Relaxed structures: RuCuAl

In RuCuAl, one Al atom in 8 was replaced by Ga, Cd or Sn. All runs used one cell of 24 atoms, in which the atoms and the lattice relaxed.

RuCuAl (F-43m), relaxed in PBEsol (GPAW):
{"group": "F-43m", "cell": {"a": 5.616}, "sites": [["Al", "4c", 0.25, 0.25, 0.25], ["Cu", "4b", 0, 0, 0.5], ["Ru", "4d", 0.25, 0.25, 0.75]]}

Ga substituting for Al in RuCuAl (F-43m), 1 in 8, relaxed in r2SCAN (VASP):
{"group": "F-43m", "cell": {"a": 11.257}, "sites": [["Al", "4b", 0, 0, 0.5], ["Al", "24g", 0.0002, 0.25, 0.25], ["Cu", "16e", 0.1247, 0.1247, 0.1247], ["Cu", "16e", 0.1251, 0.1251, 0.6251], ["Ga", "4a", 0, 0, 0], ["Ru", "4c", 0.25, 0.25, 0.25], ["Ru", "4d", 0.25, 0.25, 0.75], ["Ru", "24f", 0, 0, 0.2505]]}

Ga substituting for Al in RuCuAl (F-43m), 1 in 8, relaxed in PBEsol (GPAW):
{"group": "F-43m", "cell": {"a": 11.232}, "sites": [["Al", "4a", 0, 0, 0], ["Al", "24g", 0.0001, 0.25, 0.25], ["Cu", "16e", 0.1249, 0.1249, 0.3751], ["Cu", "16e", 0.125, 0.125, 0.875], ["Ga", "4b", 0, 0, 0.5], ["Ru", "4c", 0.25, 0.25, 0.25], ["Ru", "4d", 0.25, 0.25, 0.75], ["Ru", "24f", 0, 0, 0.2497]]}

Cd substituting for Al in RuCuAl (F-43m), 1 in 8, relaxed in r2SCAN (VASP):
{"group": "F-43m", "cell": {"a": 11.317}, "sites": [["Al", "4b", 0, 0, 0.5], ["Al", "24g", 0.0007, 0.25, 0.75], ["Cd", "4a", 0, 0, 0], ["Cu", "16e", 0.1257, 0.1257, 0.6257], ["Cu", "16e", 0.1277, 0.1277, 0.1277], ["Ru", "4c", 0.25, 0.25, 0.25], ["Ru", "4d", 0.25, 0.25, 0.75], ["Ru", "24f", 0, 0, 0.2539]]}

Cd substituting for Al in RuCuAl (F-43m), 1 in 8, relaxed in PBEsol (GPAW):
{"group": "F-43m", "cell": {"a": 11.283}, "sites": [["Al", "4a", 0, 0, 0], ["Al", "24g", 0.0007, 0.25, 0.75], ["Cd", "4b", 0, 0, 0.5], ["Cu", "16e", 0.1255, 0.1255, 0.8745], ["Cu", "16e", 0.1274, 0.1274, 0.3726], ["Ru", "4c", 0.25, 0.25, 0.25], ["Ru", "4d", 0.25, 0.25, 0.75], ["Ru", "24f", 0, 0, 0.2469]]}

Sn substituting for Al in RuCuAl (F-43m), 1 in 8, spin-polarized, relaxed in r2SCAN (VASP):
{"group": "F-43m", "cell": {"a": 11.325}, "sites": [["Al", "4b", 0, 0, 0.5], ["Al", "24g", 0.0009, 0.25, 0.75], ["Cu", "16e", 0.1254, 0.1254, 0.6254], ["Cu", "16e", 0.128, 0.128, 0.128], ["Ru", "4c", 0.25, 0.25, 0.25], ["Ru", "4d", 0.25, 0.25, 0.75], ["Ru", "24f", 0, 0, 0.2524], ["Sn", "4a", 0, 0, 0]]}

Sn substituting for Al in RuCuAl (F-43m), 1 in 8, spin-polarized, relaxed in PBEsol (GPAW):
{"group": "F-43m", "cell": {"a": 11.294}, "sites": [["Al", "4a", 0, 0, 0], ["Al", "24g", 0.001, 0.25, 0.75], ["Cu", "16e", 0.1253, 0.1253, 0.8747], ["Cu", "16e", 0.1279, 0.1279, 0.3721], ["Ru", "4c", 0.25, 0.25, 0.25], ["Ru", "4d", 0.25, 0.25, 0.75], ["Ru", "24f", 0, 0, 0.2481], ["Sn", "4b", 0, 0, 0.5]]}
